SrCa6Pb (P4/mmm)

The starting structure is that of Ca3Pb (Pm-3m), with half of the Pb replaced by Sr in one ordered arrangement.

Structure relaxed by PBEsol in the program Quantum ESPRESSO. Relaxed separately: the machine-learned potential SevenNet-0.

Computing times, on virtual CPUs of a shared server
Method | k-points | One run
PBEsol (Quantum ESPRESSO) | 7×7×3 | 91 s on 8 CPUs
SevenNet-0 | n/a | under 1 s on 1 CPU
One run is the wall time to compute the 8-atom cell from scratch, at fixed geometry with those k-points, plus any analysis of its bands, orbitals and charges, which differs between methods.

The density of states is a broadened average over interpolated bands, and can be 20% or more from the value at the Fermi level itself. A review of the runs doubts the density of states, as the k-mesh, or the interpolation on it, may be too coarse.

data_SrCa6Pb
_symmetry_space_group_name_H-M 'P4/mmm'
_symmetry_Int_Tables_number 123
_cell_length_a 5.287
_cell_length_b 5.287
_cell_length_c 10.635
_cell_angle_alpha 90
_cell_angle_beta 90
_cell_angle_gamma 90
loop_
_atom_site_label
_atom_site_fract_x
_atom_site_fract_y
_atom_site_fract_z
Ca1 0.5 0.5 0
Ca2 0 0.5 0.2787
Ca3 0.5 0.5 0.5
Sr1 0 0 0
Pb1 0 0 0.5

Property | PBEsol | SevenNet-0
Formation energy (eV/atom) | −0.156 | −0.154
Volume per atom (Å³) | 37.16 | 39.06
Bulk modulus (GPa) | n/a | 18
Density of states at E_F (states/eV per atom) | 0.87 | n/a

It has no band gap in PBEsol. SCAN in the program VASP has no result, as it failed a test of convergence.

At 0 K, SevenNet-0 finds it unstable, with imaginary vibration in a supercell of 32 atoms (down to 25i cm⁻¹).